Sn3Pt2Te10 (P-3m1)

Sn3Pt2Te10 was modelled from Sn3Pt2S10 (P-3m1; itself made from SnS2 by substitution) by replacing S by Te.

The geometry is from r2SCAN+D3(BJ) (VASP, 450 eV cutoff) under symmetry constraints. Single-point runs followed with the hybrid HSE06+D3(BJ) (VASP) and BEEF-vdW (VASP). Values from rev-vdW-DF2 (VASP) follow a separate relaxation.

Computing times, on virtual CPUs of a shared Intel Xeon server
Method | k-points | One run
r2SCAN+D3(BJ) (VASP) | 8×8×1 | not given
r2SCAN+D3(BJ) (GPAW) | 8×8×1 | 17 min on 8 CPUs
rev-vdW-DF2 (VASP) | 8×8×1 | not given
BEEF-vdW (VASP) | 8×8×1 | not given
r2SCAN (VASP) | 8×8×1 | not given
HSE06+D3(BJ) (VASP) | 8×8×1 | not given
One run is the wall time to compute the 15-atom cell from scratch, at fixed geometry with those k-points, plus any analysis of its bands, orbitals and charges, which differs between methods. HSE06+D3(BJ) (VASP) takes its exact exchange from every second k-point along each axis.

HSE06+D3(BJ) tends to make a metal's bands too wide and its moments too large, so a GGA is often nearer to measurement. BEEF-vdW is a GGA with nonlocal correlation for dispersion forces, fitted with surface chemistry in mind. The density of states is a broadened average over interpolated bands, and can be 20% or more from the value at the Fermi level itself.

The crystal is trigonal (P-3m1). Its primitive cell in extended XYZ format, in Å:
15
Lattice="4.1008 0 0 -2.0504 3.5514 0 0 0 29.8441" pbc="T T T"
Te 0 2.368 23.345
Te 2.05 1.184 25.926
Te 0 2.368 28.579
Te 2.05 1.184 1.265
Te 0 2.368 3.918
Te 2.05 1.184 6.499
Te 0 2.368 10.026
Te 2.05 1.184 13.162
Te 0 2.368 16.682
Te 2.05 1.184 19.819
Sn 0 0 21.548
Sn 0 0 8.296
Sn 0 0 14.922
Pt 0 0 27.264
Pt 0 0 2.58

Method | Formation energy (eV/atom) | Volume per atom (Å³) | Density of states within 0.4 eV of E_F (states/eV per atom)
r2SCAN+D3(BJ) | −0.266 | 28.98 | 0.35
HSE06+D3(BJ) | n/a | n/a | 0.26
rev-vdW-DF2 | −0.226 | 28.49 | 0.50
BEEF-vdW | n/a | n/a | 0.42

It has no band gap in r2SCAN+D3(BJ), and the states at the Fermi level are mainly Te p. It has none in HSE06+D3(BJ) either.